Crystal record: NaLiS2 (P3m1)

The starting structure is that of NaS (P6_3/mmc), with 1/2 of the Na replaced by Li in one ordered arrangement.

Method
PBE: plane-wave DFT (Quantum ESPRESSO), gave the structure
G0W0@PBEsol: many-body GW (VASP), at the PBE geometry
PET-OMat-S: machine-learned potential, relaxed for itself

Computing times, on virtual CPUs of a shared server
Method | k-points | One run
PBE (Quantum ESPRESSO) | 7×7×3 | 4.1 min on 1 CPU
SCAN (GPAW) | 7×7×3 | not given
PBE0 (VASP) | 4×4×2 | not given
G0W0@PBEsol (VASP) | 3×3×1 | not given
PET-OMat-S | n/a | under 1 s on 1 CPU
One run is the wall time to compute the 8-atom cell from scratch, at fixed geometry with those k-points, plus any analysis of its bands, orbitals and charges, which differs between methods.

A machine-learned potential finds that this structure, once disturbed, distorts and gains at least 9 meV per atom. The G0W0@PBEsol gap is rough, as its k-mesh is coarse. The formation energy's elemental references include the S8 molecule. In PBE, the valence edge lies off the points of symmetry and was only roughly located, which at times puts the hole mass 10% or more off.

Structure
The crystal is trigonal (P3m1). Its primitive cell in POSCAR format:
NaLiS2
1.0
4.272 0 0
-2.136 3.6997 0
0 0 10.0342
Li Na S
2 2 4
Direct
0 0 0.502
0.6667 0.3333 0.7411
0 0 0.999
0.3333 0.6667 0.2607
0.3333 0.6667 0.6295
0.6667 0.3333 0.1524
0.6667 0.3333 0.3709
0.3333 0.6667 0.8443

Na has 6 S at 2.70 to 2.91 Å; Li has 6 S at 2.68 to 2.80 Å.

Stability
At 0 K, PET-OMat-S finds it unstable, with imaginary vibration at the zone centre (down to 50i cm⁻¹).

Properties
Property | Method and value
Band gap (eV) | PBE gives 1.13, G0W0@PBEsol gives 2.55
Formation energy (eV/atom) | PBE gives −0.858, PET-OMat-S gives −0.864
Volume per atom (Å³) | PBE gives 19.82, PET-OMat-S gives 19.71
Harmonic-mean electron mass (m_e) | PBE gives 0.480
Harmonic-mean hole mass (m_e) | PBE gives 1.56

In PBE the gap is nearly direct; the valence edge is mainly S p; the conduction edge is mainly S p and S s. Local-orbital PBE+D3 in the program CP2K has no result, as it failed a test of convergence.